Ag2ZnSiS2Se2 (Fmm2)

Ag2ZnSiS2Se2 was derived from Ag2CdSiS2Se2 (Fmm2) by replacing Cd by Zn.

Structure relaxed by HSE06 in our DFT code. Also run on that structure: the hybrid DD-RSH-CAM+SOC (our DFT code). Relaxed separately: r2SCAN (our DFT code) and the machine-learned potential PET-OMAD-S.

Computing times, on virtual CPUs of a shared AMD EPYC server
Method | k-points | One run
HSE06 (our DFT code) | 5×5×5 | 74 s on 4 CPUs
r2SCAN (our DFT code) | 5×5×5 | 60 s on 1 CPU
SCAN (VASP) | 5×5×5 | not given
TASK (GPAW) | 5×5×5 | not given
DD-RSH-CAM+SOC (our DFT code) | 3×3×3 | 5.7 min on 2 CPUs
PET-OMAD-S | n/a | under 1 s on 1 CPU
One run is the wall time to compute the 8-atom cell from scratch, at fixed geometry with those k-points, plus any analysis of its bands, orbitals and charges, which differs between methods. One run of DD-RSH-CAM+SOC (our DFT code) leaves out the run for its permittivity.

The formation energy's elemental references include the S8 molecule. DD-RSH-CAM is a range-separated dielectric-dependent hybrid on PBE, with full exact exchange at short range and a share 1/ε∞ at long range. Its range is here the published mean, and isn't fitted. By the cell's electronic permittivity in r2SCAN, 1/ε∞ is 15.5%.

Orthorhombic, Fmm2 (No. 42), with a = 7.588 Å, b = 7.825 Å, c = 12.240 Å
Si 4a (0, 0, 0.7349)
S 8d (0.270, 0, 0.1319)
Se 8c (0, 0.266, 0.3461)
Ag 8b (1/4, 1/4, 0.4990)
Zn 4a (0, 0, 0.2355)

Zn has 2 S at 2.41 and 2 Se at 2.48 Å; Si has 2 S at 2.15 and 2 Se at 2.28 Å; Ag has 2 S at 2.55 and 2 Se at 2.67 Å.

Band gap (eV): HSE06 gives 1.56, r2SCAN gives 0.99, DD-RSH-CAM+SOC gives 1.90
Formation energy (eV/atom): HSE06 gives −0.527, r2SCAN gives −0.510, PET-OMAD-S gives −0.399
Volume per atom (Å³): HSE06 gives 22.71, r2SCAN gives 22.41, PET-OMAD-S gives 21.80
Bulk modulus (GPa): PET-OMAD-S gives 65
Harmonic-mean electron mass (m_e): r2SCAN gives 0.174
Harmonic-mean hole mass (m_e): r2SCAN gives 0.72
Shear modulus (GPa): PET-OMAD-S gives 21
Debye temperature from elasticity (K): PET-OMAD-S gives 243

In HSE06 the gap is indirect. LDA in the program Quantum ESPRESSO disagrees on the band gap, giving 0.30 eV. PBEsol in our DFT code disagrees on the band gap, giving 0.49 eV.

At 0 K, HSE06 finds no imaginary vibration at the zone centre.